Relaxed structures: PuSe

One point defect at a time was put into PuSe: Se vacancy; Pu vacancy. The perfect cell has 32 atoms. In each cell the atoms and the lattice relaxed.

PuSe (Pm-3m), spin-polarized, relaxed in r2SCAN:
{"group": "Pm-3m", "cell": {"a": 3.607}, "sites": [["Pu", "1a", 0, 0, 0], ["Se", "1b", 0.5, 0.5, 0.5]]}

A neutral Se vacancy in PuSe (Pm-3m), 32-atom cell, spin-polarized, relaxed in PBEsol:
{"group": "Fm-3m", "cell": {"a": 14.047}, "sites": [["Pu", "32f", 0.1244, 0.1244, 0.1244], ["Pu", "32f", 0.1274, 0.1274, 0.3726], ["Se", "4a", 0, 0, 0], ["Se", "8c", 0.25, 0.25, 0.25], ["Se", "24d", 0, 0.25, 0.25], ["Se", "24e", 0, 0, 0.2583]]}

A neutral Se vacancy in PuSe (Pm-3m), 32-atom cell, spin-polarized, relaxed in r2SCAN:
{"group": "Fm-3m", "cell": {"a": 14.422}, "sites": [["Pu", "32f", 0.1243, 0.1243, 0.1243], ["Pu", "32f", 0.1276, 0.1276, 0.3724], ["Se", "4a", 0, 0, 0], ["Se", "8c", 0.25, 0.25, 0.25], ["Se", "24d", 0, 0.25, 0.25], ["Se", "24e", 0, 0, 0.2587]]}

A neutral Pu vacancy in PuSe (Pm-3m), 32-atom cell, spin-polarized, relaxed in PBEsol:
{"group": "Fm-3m", "cell": {"a": 14.044}, "sites": [["Pu", "4b", 0, 0, 0.5], ["Pu", "8c", 0.25, 0.25, 0.25], ["Pu", "24d", 0, 0.25, 0.25], ["Pu", "24e", 0, 0, 0.2391], ["Se", "32f", 0.1237, 0.1237, 0.3763], ["Se", "32f", 0.128, 0.128, 0.128]]}

A neutral Pu vacancy in PuSe (Pm-3m), 32-atom cell, spin-polarized, relaxed in r2SCAN:
{"group": "Fm-3m", "cell": {"a": 14.408}, "sites": [["Pu", "4b", 0, 0, 0.5], ["Pu", "8c", 0.25, 0.25, 0.25], ["Pu", "24d", 0, 0.25, 0.25], ["Pu", "24e", 0, 0, 0.2388], ["Se", "32f", 0.1239, 0.1239, 0.3761], ["Se", "32f", 0.1279, 0.1279, 0.1279]]}
